Sc6TeSe12 (R-3)

Sc6TeSe12 was derived from Sc6TeO12 (R-3) by replacing O by Se.

Structure relaxed by r2SCAN in our DFT code. Also run on that structure: LAK (VASP). Relaxed separately: PBEsol (our DFT code) and the machine-learned potential SevenNet-0.

Computing times, on virtual CPUs of a shared Intel Xeon server
Method | k-points | One run
r2SCAN (our DFT code) | 4×4×4 | 1.9 min on 2 CPUs
r2SCAN (VASP) | 4×4×4 | not given
PBEsol (our DFT code) | 4×4×4 | 1.8 min on 1 CPU
LAK (VASP) | 4×4×4 | not given
HSE06 (our DFT code) | 3×3×3 | 3.1 min on 4 CPUs
HSE03 (our DFT code) | 3×3×3 | 2.3 min on 4 CPUs
SevenNet-0 | n/a | under 1 s on 1 CPU
One run is the wall time to compute the 19-atom cell from scratch, at fixed geometry with those k-points, plus any analysis of its bands, orbitals and charges, which differs between methods.

The density of states is a broadened average over interpolated bands, and can be 20% or more from the value at the Fermi level itself.

data_Sc6TeSe12
_symmetry_space_group_name_H-M 'R-3'
_symmetry_Int_Tables_number 148
_cell_length_a 11.976
_cell_length_b 11.976
_cell_length_c 11.225
_cell_angle_alpha 90
_cell_angle_beta 90
_cell_angle_gamma 120
loop_
_atom_site_label
_atom_site_fract_x
_atom_site_fract_y
_atom_site_fract_z
Se1 0.1867 0.2149 0.3912
Se2 0.2224 0.0712 0.1215
Sc1 0.1076 0.4031 0.0362
Te1 0 0 0

Property | r2SCAN | PBEsol | SevenNet-0 | LAK
Formation energy (eV/atom) | −1.402 | −1.236 | −1.272 | n/a
Volume per atom (Å³) | 24.46 | 23.68 | 24.86 | n/a
Bulk modulus (GPa) | n/a | n/a | 56 | n/a
Density of states within 0.4 eV of E_F (states/eV per atom) | 0.17 | 0.24 | n/a | 0.13
Highest phonon at Γ (cm⁻¹) | n/a | 246 | 199 | n/a

It has no band gap in r2SCAN, and the states at the Fermi level are mainly Se p.

At 0 K, PBEsol finds no imaginary vibration at the zone centre.